Relaxed structures: YSi2

In YSi2, one Y atom in 8 was replaced by Ag or In. All runs used one cell of 24 atoms, in which the atoms and the lattice relaxed.

YSi2 (P6/mmm), relaxed in rMS-RPBEl (VASP):
{"group": "P6/mmm", "cell": {"a": 4.083, "c": 3.991}, "sites": [["Si", "2d", "1/3", "2/3", 0.5], ["Y", "1a", 0, 0, 0]]}

Ag substituting for Y in YSi2 (P6/mmm), 1 in 8, relaxed in r2SCAN (our DFT code):
{"group": "Amm2", "cell": {"a": 8.076, "b": 13.62, "c": 8.45}, "sites": [["Ag", "2a", 0, 0, 0.1563], ["Si", "8f", 0.243, 0.1638, 0.9918], ["Si", "8f", 0.2463, 0.0859, 0.7445], ["Si", "8f", 0.2504, 0.1647, 0.4935], ["Si", "8f", 0.2654, 0.0869, 0.2435], ["Y", "2a", 0, 0, 0.5144], ["Y", "2b", 0.5, 0, 0.491], ["Y", "2b", 0.5, 0, 0.9771], ["Y", "4d", 0, 0.2463, 0.2444], ["Y", "4e", 0.5, 0.248, 0.7341]]}

Ag substituting for Y in YSi2 (P6/mmm), 1 in 8, relaxed in PBEsol (our DFT code):
{"group": "Amm2", "cell": {"a": 7.795, "b": 13.675, "c": 8.407}, "sites": [["Ag", "2b", 0.5, 0, 0.8679], ["Si", "8f", 0.2328, 0.0861, 0.7523], ["Si", "8f", 0.2485, 0.1672, 0.5051], ["Si", "8f", 0.2591, 0.0854, 0.2568], ["Si", "8f", 0.2626, 0.1613, 0.0069], ["Y", "2a", 0, 0, 0.0189], ["Y", "2a", 0, 0, 0.4997], ["Y", "2b", 0.5, 0, 0.4999], ["Y", "4d", 0, 0.248, 0.2589], ["Y", "4e", 0.5, 0.2448, 0.7583]]}

Ag substituting for Y in YSi2 (P6/mmm), 1 in 8, relaxed in r2SCAN+SOC (our DFT code):
{"group": "Amm2", "cell": {"a": 8.075, "b": 13.62, "c": 8.451}, "sites": [["Ag", "2a", 0, 0, 0.1567], ["Si", "8f", 0.243, 0.1638, 0.9917], ["Si", "8f", 0.2462, 0.0859, 0.7446], ["Si", "8f", 0.2504, 0.1648, 0.4935], ["Si", "8f", 0.2653, 0.0869, 0.2434], ["Y", "2a", 0, 0, 0.5146], ["Y", "2b", 0.5, 0, 0.4908], ["Y", "2b", 0.5, 0, 0.9771], ["Y", "4d", 0, 0.2462, 0.2447], ["Y", "4e", 0.5, 0.248, 0.7337]]}

Ag substituting for Y in YSi2 (P6/mmm), 1 in 8, relaxed in rMS-RPBEl (VASP):
{"group": "Amm2", "cell": {"a": 8.081, "b": 13.568, "c": 8.499}, "sites": [["Ag", "2b", 0.5, 0, 0.8454], ["Si", "8f", 0.2333, 0.0868, 0.7554], ["Si", "8f", 0.2493, 0.1653, 0.5065], ["Si", "8f", 0.2554, 0.0863, 0.2552], ["Si", "8f", 0.2605, 0.162, 0.0068], ["Y", "2a", 0, 0, 0.0254], ["Y", "2a", 0, 0, 0.5077], ["Y", "2b", 0.5, 0, 0.4869], ["Y", "4d", 0, 0.2481, 0.2681], ["Y", "4e", 0.5, 0.2454, 0.754]]}

Ag substituting for Y in YSi2 (P6/mmm), 1 in 8, relaxed in HSE06 (our DFT code):
{"group": "Amm2", "cell": {"a": 8.036, "b": 13.509, "c": 8.499}, "sites": [["Ag", "2a", 0, 0, 0.1506], ["Si", "8f", 0.2405, 0.162, 0.9931], ["Si", "8f", 0.2443, 0.0864, 0.7444], ["Si", "8f", 0.2506, 0.1652, 0.4935], ["Si", "8f", 0.2674, 0.087, 0.245], ["Y", "2a", 0, 0, 0.5118], ["Y", "2b", 0.5, 0, 0.4931], ["Y", "2b", 0.5, 0, 0.9735], ["Y", "4d", 0, 0.2456, 0.2458], ["Y", "4e", 0.5, 0.248, 0.7321]]}

Ag substituting for Y in YSi2 (P6/mmm), 1 in 8, relaxed in HISS (our DFT code):
{"group": "Amm2", "cell": {"a": 8.074, "b": 13.451, "c": 8.433}, "sites": [["Ag", "2a", 0, 0, 0.1484], ["Si", "8f", 0.2413, 0.1622, 0.9932], ["Si", "8f", 0.245, 0.0864, 0.7444], ["Si", "8f", 0.2504, 0.1651, 0.4936], ["Si", "8f", 0.266, 0.087, 0.2452], ["Y", "2a", 0, 0, 0.5117], ["Y", "2b", 0.5, 0, 0.4921], ["Y", "2b", 0.5, 0, 0.975], ["Y", "4d", 0, 0.2459, 0.2453], ["Y", "4e", 0.5, 0.2482, 0.7327]]}

In substituting for Y in YSi2 (P6/mmm), 1 in 8, relaxed in r2SCAN (our DFT code):
{"group": "P6/mmm", "cell": {"a": 8.168, "c": 8.042}, "sites": [["In", "1a", 0, 0, 0], ["Si", "4h", "1/3", "2/3", 0.2553], ["Si", "12o", 0.1674, 0.3348, 0.2497], ["Y", "1b", 0, 0, 0.5], ["Y", "3f", 0, 0.5, 0], ["Y", "3g", 0, 0.5, 0.5]]}

In substituting for Y in YSi2 (P6/mmm), 1 in 8, relaxed in PBEsol (our DFT code):
{"group": "P6/mmm", "cell": {"a": 8.168, "c": 7.82}, "sites": [["In", "1a", 0, 0, 0], ["Si", "4h", "1/3", "2/3", 0.2558], ["Si", "12o", 0.1674, 0.3347, 0.2495], ["Y", "1b", 0, 0, 0.5], ["Y", "3f", 0, 0.5, 0], ["Y", "3g", 0, 0.5, 0.5]]}

In substituting for Y in YSi2 (P6/mmm), 1 in 8, relaxed in r2SCAN+SOC (our DFT code):
{"group": "P6/mmm", "cell": {"a": 8.171, "c": 8.036}, "sites": [["In", "1a", 0, 0, 0], ["Si", "4h", "1/3", "2/3", 0.2553], ["Si", "12o", 0.1674, 0.3348, 0.2496], ["Y", "1b", 0, 0, 0.5], ["Y", "3f", 0, 0.5, 0], ["Y", "3g", 0, 0.5, 0.5]]}

In substituting for Y in YSi2 (P6/mmm), 1 in 8, relaxed in rMS-RPBEl (VASP):
{"group": "P6/mmm", "cell": {"a": 8.165, "c": 8.063}, "sites": [["In", "1a", 0, 0, 0], ["Si", "4h", "1/3", "2/3", 0.2559], ["Si", "12o", 0.1671, 0.3343, 0.249], ["Y", "1b", 0, 0, 0.5], ["Y", "3f", 0, 0.5, 0], ["Y", "3g", 0, 0.5, 0.5]]}

In substituting for Y in YSi2 (P6/mmm), 1 in 8, relaxed in HSE06 (our DFT code):
{"group": "P6/mmm", "cell": {"a": 8.165, "c": 7.999}, "sites": [["In", "1a", 0, 0, 0], ["Si", "4h", "1/3", "2/3", 0.2556], ["Si", "12o", 0.1675, 0.3349, 0.2495], ["Y", "1b", 0, 0, 0.5], ["Y", "3f", 0, 0.5, 0], ["Y", "3g", 0, 0.5, 0.5]]}

In substituting for Y in YSi2 (P6/mmm), 1 in 8, relaxed in HISS (our DFT code):
{"group": "P6/mmm", "cell": {"a": 8.093, "c": 8.061}, "sites": [["In", "1a", 0, 0, 0], ["Si", "4h", "1/3", "2/3", 0.2558], ["Si", "12o", 0.1674, 0.3348, 0.2493], ["Y", "1b", 0, 0, 0.5], ["Y", "3f", 0, 0.5, 0], ["Y", "3g", 0, 0.5, 0.5]]}
